Relaxed structures: ZrTaAlC

The Zr and Ta atoms of ZrTaAlC were arranged in different patterns on the sites that they share. All patterns used one cell of 16 atoms with 8 of these sites, and the atoms and the lattice relaxed.

ZrTaAlC (P-3m1), relaxed in LDA (SIESTA):
{"group": "P-3m1", "cell": {"a": 3.158, "c": 14.059}, "sites": [["Al", "2d", "1/3", "2/3", 0.2598], ["C", "1a", 0, 0, 0], ["C", "1b", 0, 0, 0.5], ["Ta", "2d", "1/3", "2/3", 0.5844], ["Zr", "2d", "1/3", "2/3", 0.9082]]}

ZrTaAlC (P63mc), relaxed in PBE (GPAW):
{"group": "P6_3mc", "cell": {"a": 3.185, "c": 14.337}, "sites": [["Al", "2b", "1/3", "2/3", 0.2447], ["C", "2a", 0, 0, 0.0054], ["Ta", "2b", "1/3", "2/3", 0.5886], ["Zr", "2b", "1/3", "2/3", 0.9112]]}

ZrTaAlC (P63mc), relaxed in LDA (SIESTA):
{"group": "P6_3mc", "cell": {"a": 3.138, "c": 14.16}, "sites": [["Al", "2b", "1/3", "2/3", 0.2443], ["C", "2a", 0, 0, 0.0061], ["Ta", "2b", "1/3", "2/3", 0.5887], ["Zr", "2b", "1/3", "2/3", 0.9109]]}

ZrTaAlC (P-6m2), relaxed in PBE (GPAW):
{"group": "P-6m2", "cell": {"a": 3.186, "c": 28.642}, "sites": [["Al", "1c", "1/3", "2/3", 0], ["Al", "1d", "1/3", "2/3", 0.5], ["Al", "2i", "2/3", "1/3", 0.2509], ["C", "2g", 0, 0, 0.1311], ["C", "2g", 0, 0, 0.381], ["Ta", "2h", "1/3", "2/3", 0.1728], ["Ta", "2i", "2/3", "1/3", 0.423], ["Zr", "2h", "1/3", "2/3", 0.3339], ["Zr", "2i", "2/3", "1/3", 0.0842]]}

ZrTaAlC (P-6m2), relaxed in LDA (SIESTA):
{"group": "P-6m2", "cell": {"a": 3.138, "c": 28.289}, "sites": [["Al", "1c", "1/3", "2/3", 0], ["Al", "1d", "1/3", "2/3", 0.5], ["Al", "2i", "2/3", "1/3", 0.251], ["C", "2g", 0, 0, 0.1316], ["C", "2g", 0, 0, 0.3815], ["Ta", "2h", "1/3", "2/3", 0.1731], ["Ta", "2i", "2/3", "1/3", 0.4232], ["Zr", "2h", "1/3", "2/3", 0.334], ["Zr", "2i", "2/3", "1/3", 0.0842]]}

ZrTaAlC (P3m1), relaxed in LDA (SIESTA):
{"group": "P3m1", "cell": {"a": 3.148, "c": 28.209}, "sites": [["Al", "1b", "1/3", "2/3", 0.1267], ["Al", "1b", "1/3", "2/3", 0.6283], ["Al", "1c", "2/3", "1/3", 0.3782], ["Al", "1c", "2/3", "1/3", 0.8668], ["C", "1a", 0, 0, 0.2463], ["C", "1a", 0, 0, 0.5096], ["C", "1a", 0, 0, 0.7472], ["C", "1a", 0, 0, 0.9968], ["Ta", "1b", "1/3", "2/3", 0.7893], ["Ta", "1c", "2/3", "1/3", 0.2049], ["Ta", "1c", "2/3", "1/3", 0.5515], ["Ta", "1c", "2/3", "1/3", 0.7047], ["Zr", "1b", "1/3", "2/3", 0.2938], ["Zr", "1b", "1/3", "2/3", 0.4624], ["Zr", "1b", "1/3", "2/3", 0.9509], ["Zr", "1c", "2/3", "1/3", 0.0428]]}
